Crystal record: ScInZnN (Cmcm)

This crystal was built from Sc2ZnN (Cmcm) by replacing 50% of the Sc by In in an ordered pattern.

Method
The geometry is from r2SCAN (VASP, 520 eV cutoff) under symmetry constraints. Values from PBEsol (VASP) and the machine-learned potential PET-MAD-S 1.6 follow a separate relaxation.

Computing times, on virtual CPUs of a shared Intel Xeon server
Method | k-points | One run
r2SCAN (VASP) | 12×9×12 | not given
r2SCAN (GPAW) | 12×9×12 | 51 min on 8 CPUs
PBEsol (VASP) | 12×9×12 | not given
PET-MAD-S 1.6 | n/a | under 1 s on 1 CPU
One run is the wall time to compute the 8-atom cell from scratch, at fixed geometry with those k-points, plus any analysis of its bands, orbitals and charges, which differs between methods.

A machine-learned potential finds that this structure, once disturbed, distorts and gains at least 58 meV per atom. The density of states is a broadened average over interpolated bands, and can be 20% or more from the value at the Fermi level itself.

Properties
Formation energy (eV/atom): r2SCAN gives −0.721, PBEsol gives −0.678, PET-MAD-S 1.6 gives −0.738
Volume per atom (Å³): r2SCAN gives 16.95, PBEsol gives 16.41, PET-MAD-S 1.6 gives 16.80
Density of states within 0.4 eV of E_F (states/eV per atom): r2SCAN gives 0.28, PBEsol gives 0.30

It has no band gap in r2SCAN.

Stability
At 0 K, PET-MAD-S 1.6 finds it unstable, with imaginary vibration at the zone centre (down to 45i cm⁻¹).

Structure
The crystal is orthorhombic (Cmcm). Its primitive cell in POSCAR format:
ScInZnN
1.0
3.5262 0 0
0 0 4.3244
1.7631 -8.8899 0
N In Sc Zn
2 2 2 2
Direct
0.7209 0.75 0.5581
0.2791 0.25 0.4419
0.0977 0.75 0.8046
0.9023 0.25 0.1954
0.2875 0.75 0.4249
0.7125 0.25 0.5751
0.4568 0.75 0.0864
0.5432 0.25 0.9136